ZrNb3V2N6 (P3m1)

ZrNb3V2N6 was derived from ZrNb3Mo2N6 (P3m1; itself made from MoN by substitution) by replacing Mo by V.

We optimised the atoms and lattice with plane-wave PBE in VASP, keeping the symmetry. We then ran r2SCAN (VASP) on the result. For comparison we relaxed it with the machine-learned potential SevenNet-l3i5.

Computing times, on virtual CPUs of a shared server
Method | k-points | One run
PBE (VASP) | 13×13×2 | 2.8 min on 16 CPUs
r2SCAN (VASP) | 13×13×2 | 26 min on 8 CPUs
SevenNet-l3i5 | n/a | 1.7 s on 1 CPU
One run is the wall time to compute the 12-atom cell from scratch, at fixed geometry with those k-points, plus any analysis of its bands, orbitals and charges, which differs between methods.

The density of states is a broadened average over interpolated bands, and can be 20% or more from the value at the Fermi level itself. Bulk ZrNb3V2N6 was computed with parallel spins. At its relaxed geometry under PBE, one antiparallel start ends within 15 meV per magnetic atom, so the true order is left open.

The crystal is trigonal, P3m1 (No. 156), with a = 2.931 Å, c = 16.926 Å. Its sites are N 1c (2/3, 1/3, 0.0804), 1b (1/3, 2/3, 0.2289), 1c (2/3, 1/3, 0.4149), 1b (1/3, 2/3, 0.5860), 1c (2/3, 1/3, 0.7580), 1b (1/3, 2/3, 0.9309); Zr 1a (0, 0, 0.3224); Nb 1a (0, 0, 0.4982), 1a (0, 0, 0.6715), 1a (0, 0, 0.8447); V 1a (0, 0, 0.0071), 1a (0, 0, 0.1571).

Formation energy (eV/atom): PBE gives −1.028, SevenNet-l3i5 gives −0.971
Spin moment per atom (μB): PBE gives 0.11, r2SCAN gives 0.17
Volume per atom (Å³): PBE gives 10.50, SevenNet-l3i5 gives 10.68
Bulk modulus (GPa): SevenNet-l3i5 gives 322
Density of states within 0.4 eV of E_F (states/eV per atom): PBE gives 0.48, r2SCAN gives 0.39

It has no band gap in PBE, and the states at the Fermi level are mainly V d and Nb d.

At 0 K, SevenNet-l3i5 finds it unstable, with imaginary vibration in a supercell of 48 atoms (down to 185i cm⁻¹).